Crystal record: LiBaSb (P4/nmm)

The starting structure is a calculated one from the Alexandria database (agm005597693).

How was it computed?
r2SCAN: meta-GGA DFT (VASP), gave the structure
HSE06: hybrid DFT (VASP), at the r2SCAN geometry
PBEsol: plane-wave DFT (Quantum ESPRESSO), relaxed for itself
PBEsol+SOC: plane-wave DFT (VASP), at the r2SCAN geometry

Computing times, on virtual CPUs of a shared Intel Xeon server
Method | k-points | One run
r2SCAN (VASP) | 6×6×4 | not given
PBEsol (Quantum ESPRESSO) | 6×6×4 | 3.3 min on 1 CPU
PBEsol+SOC (VASP) | 6×6×4 | not given
r2SCAN+D3(BJ) (GPAW) | 6×6×4 | not given
LMBJ (VASP) | 6×6×4 | not given
HSE06 (VASP) | 3×3×2 | not given
One run is the wall time to compute the 6-atom cell from scratch, at fixed geometry with those k-points, plus any analysis of its bands, orbitals and charges, which differs between methods.

Where are the atoms?
Tetragonal, P4/nmm (No. 129, origin choice 1), with a = 4.968 Å, c = 7.593 Å
Li 2a (0, 0, 0)
Sb 2c (0, 1/2, 0.209)
Ba 2c (1/2, 0, 0.313)

What is known of its stability?
At 0 K, r2SCAN finds no imaginary vibration at the zone centre.

What does the calculation predict?
Property | Method and value
Band gap (eV) | r2SCAN gives 0.57, HSE06 gives 0.78, PBEsol gives 0.14, PBEsol+SOC gives 0.00
Formation energy (eV/atom) | r2SCAN gives −1.152, PBEsol gives −0.977
Volume per atom (Å³) | r2SCAN gives 31.23, PBEsol gives 29.91
Bulk modulus (GPa) | PBEsol gives 33
Harmonic-mean hole mass (m_e) | r2SCAN gives 0.23
Shear modulus (GPa) | PBEsol gives 21
Debye temperature from elasticity (K) | PBEsol gives 219
Highest TO phonon at Γ (cm⁻¹) | PBEsol gives 338

In r2SCAN the gap is nearly direct; the valence edge is mainly Sb p; the conduction edge is mainly Ba d.